Relaxed structures: Ga3Al4As7

In Ga3Al4As7, every As atom was replaced by N, P or Sb. Each began in the structure of Ga3Al4As7, and the atoms and the lattice relaxed within its symmetry.

Ga3Al4As7 (R3m), relaxed in r2SCAN:
{"group": "R3m", "cell": {"a": 4.013, "c": 68.764}, "sites": [["Al", "3a", 0, 0, 0.4286], ["Al", "3a", 0, 0, 0.7143], ["Al", "3a", 0, 0, 0.8571], ["Al", "3a", 0, 0, 0.9999], ["As", "3a", 0, 0, 0.0357], ["As", "3a", 0, 0, 0.1787], ["As", "3a", 0, 0, 0.3214], ["As", "3a", 0, 0, 0.4643], ["As", "3a", 0, 0, 0.6071], ["As", "3a", 0, 0, 0.75], ["As", "3a", 0, 0, 0.8929], ["Ga", "3a", 0, 0, 0.143], ["Ga", "3a", 0, 0, 0.2857], ["Ga", "3a", 0, 0, 0.5715]]}

Ga3Al4As7 (R3m), relaxed in PBEsol:
{"group": "R3m", "cell": {"a": 4.009, "c": 68.693}, "sites": [["Al", "3a", 0, 0, 0.4286], ["Al", "3a", 0, 0, 0.7143], ["Al", "3a", 0, 0, 0.8571], ["Al", "3a", 0, 0, 0.9999], ["As", "3a", 0, 0, 0.0357], ["As", "3a", 0, 0, 0.1787], ["As", "3a", 0, 0, 0.3214], ["As", "3a", 0, 0, 0.4644], ["As", "3a", 0, 0, 0.6071], ["As", "3a", 0, 0, 0.75], ["As", "3a", 0, 0, 0.8929], ["Ga", "3a", 0, 0, 0.143], ["Ga", "3a", 0, 0, 0.2856], ["Ga", "3a", 0, 0, 0.5715]]}

Ga3Al4As7 (R3m), relaxed in r2SCAN+D3(BJ):
{"group": "R3m", "cell": {"a": 3.994, "c": 68.445}, "sites": [["Al", "3a", 0, 0, 0.4286], ["Al", "3a", 0, 0, 0.7143], ["Al", "3a", 0, 0, 0.8571], ["Al", "3a", 0, 0, 0.9999], ["As", "3a", 0, 0, 0.0357], ["As", "3a", 0, 0, 0.1787], ["As", "3a", 0, 0, 0.3214], ["As", "3a", 0, 0, 0.4643], ["As", "3a", 0, 0, 0.6071], ["As", "3a", 0, 0, 0.75], ["As", "3a", 0, 0, 0.8929], ["Ga", "3a", 0, 0, 0.143], ["Ga", "3a", 0, 0, 0.2857], ["Ga", "3a", 0, 0, 0.5715]]}

Ga3Al4N7 (R3m), relaxed in PBEsol:
{"group": "R3m", "cell": {"a": 3.132, "c": 53.707}, "sites": [["Al", "3a", 0, 0, 0.0009], ["Al", "3a", 0, 0, 0.4279], ["Al", "3a", 0, 0, 0.7144], ["Al", "3a", 0, 0, 0.8567], ["Ga", "3a", 0, 0, 0.1424], ["Ga", "3a", 0, 0, 0.2865], ["Ga", "3a", 0, 0, 0.5711], ["N", "3a", 0, 0, 0.0362], ["N", "3a", 0, 0, 0.1788], ["N", "3a", 0, 0, 0.323], ["N", "3a", 0, 0, 0.463], ["N", "3a", 0, 0, 0.6073], ["N", "3a", 0, 0, 0.7498], ["N", "3a", 0, 0, 0.8918]]}

Ga3Al4P7 (R3m), relaxed in r2SCAN:
{"group": "R3m", "cell": {"a": 3.867, "c": 66.28}, "sites": [["Al", "3a", 0, 0, 0.4287], ["Al", "3a", 0, 0, 0.7143], ["Al", "3a", 0, 0, 0.8572], ["Al", "3a", 0, 0, 0.9998], ["Ga", "3a", 0, 0, 0.143], ["Ga", "3a", 0, 0, 0.2856], ["Ga", "3a", 0, 0, 0.5715], ["P", "3a", 0, 0, 0.0356], ["P", "3a", 0, 0, 0.1787], ["P", "3a", 0, 0, 0.3213], ["P", "3a", 0, 0, 0.4644], ["P", "3a", 0, 0, 0.6071], ["P", "3a", 0, 0, 0.7501], ["P", "3a", 0, 0, 0.8929]]}

Ga3Al4P7 (R3m), relaxed in PBEsol:
{"group": "R3m", "cell": {"a": 3.86, "c": 66.155}, "sites": [["Al", "3a", 0, 0, 0.4287], ["Al", "3a", 0, 0, 0.7143], ["Al", "3a", 0, 0, 0.8572], ["Al", "3a", 0, 0, 0.9998], ["Ga", "3a", 0, 0, 0.143], ["Ga", "3a", 0, 0, 0.2855], ["Ga", "3a", 0, 0, 0.5715], ["P", "3a", 0, 0, 0.0356], ["P", "3a", 0, 0, 0.1787], ["P", "3a", 0, 0, 0.3212], ["P", "3a", 0, 0, 0.4644], ["P", "3a", 0, 0, 0.6071], ["P", "3a", 0, 0, 0.7501], ["P", "3a", 0, 0, 0.893]]}

Ga3Al4Sb7 (R3m), relaxed in PBEsol:
{"group": "R3m", "cell": {"a": 4.344, "c": 74.319}, "sites": [["Al", "3a", 0, 0, 0.4287], ["Al", "3a", 0, 0, 0.7142], ["Al", "3a", 0, 0, 0.8572], ["Al", "3a", 0, 0, 0.9997], ["Ga", "3a", 0, 0, 0.143], ["Ga", "3a", 0, 0, 0.2854], ["Ga", "3a", 0, 0, 0.5715], ["Sb", "3a", 0, 0, 0.0356], ["Sb", "3a", 0, 0, 0.1786], ["Sb", "3a", 0, 0, 0.3211], ["Sb", "3a", 0, 0, 0.4646], ["Sb", "3a", 0, 0, 0.6071], ["Sb", "3a", 0, 0, 0.7501], ["Sb", "3a", 0, 0, 0.8931]]}

Ga3Al4Sb7 (R3m), relaxed in r2SCAN+D3(BJ):
{"group": "R3m", "cell": {"a": 4.335, "c": 74.228}, "sites": [["Al", "3a", 0, 0, 0.0003], ["Al", "3a", 0, 0, 0.1428], ["Al", "3a", 0, 0, 0.2858], ["Al", "3a", 0, 0, 0.5713], ["Ga", "3a", 0, 0, 0.4285], ["Ga", "3a", 0, 0, 0.7145], ["Ga", "3a", 0, 0, 0.857], ["Sb", "3a", 0, 0, 0.1069], ["Sb", "3a", 0, 0, 0.2499], ["Sb", "3a", 0, 0, 0.3929], ["Sb", "3a", 0, 0, 0.5354], ["Sb", "3a", 0, 0, 0.6789], ["Sb", "3a", 0, 0, 0.8213], ["Sb", "3a", 0, 0, 0.9644]]}

Ga3Al4P7 (R3m), held on the lattice of Ga3Al4As7, relaxed in r2SCAN:
{"group": "R3m", "cell": {"a": 4.013, "c": 68.764}, "sites": [["Al", "3a", 0, 0, 0.4286], ["Al", "3a", 0, 0, 0.7143], ["Al", "3a", 0, 0, 0.8571], ["Al", "3a", 0, 0, 0.9999], ["Ga", "3a", 0, 0, 0.1429], ["Ga", "3a", 0, 0, 0.2856], ["Ga", "3a", 0, 0, 0.5715], ["P", "3a", 0, 0, 0.0357], ["P", "3a", 0, 0, 0.1787], ["P", "3a", 0, 0, 0.3214], ["P", "3a", 0, 0, 0.4643], ["P", "3a", 0, 0, 0.6071], ["P", "3a", 0, 0, 0.75], ["P", "3a", 0, 0, 0.8928]]}

Ga3Al4P7 (R3m), held on the lattice of Ga3Al4As7, relaxed in PBEsol:
{"group": "R3m", "cell": {"a": 4.009, "c": 68.693}, "sites": [["Al", "3a", 0, 0, 0.4286], ["Al", "3a", 0, 0, 0.7143], ["Al", "3a", 0, 0, 0.8571], ["Al", "3a", 0, 0, 0.9999], ["Ga", "3a", 0, 0, 0.143], ["Ga", "3a", 0, 0, 0.2856], ["Ga", "3a", 0, 0, 0.5715], ["P", "3a", 0, 0, 0.0357], ["P", "3a", 0, 0, 0.1787], ["P", "3a", 0, 0, 0.3214], ["P", "3a", 0, 0, 0.4643], ["P", "3a", 0, 0, 0.6071], ["P", "3a", 0, 0, 0.7501], ["P", "3a", 0, 0, 0.8929]]}
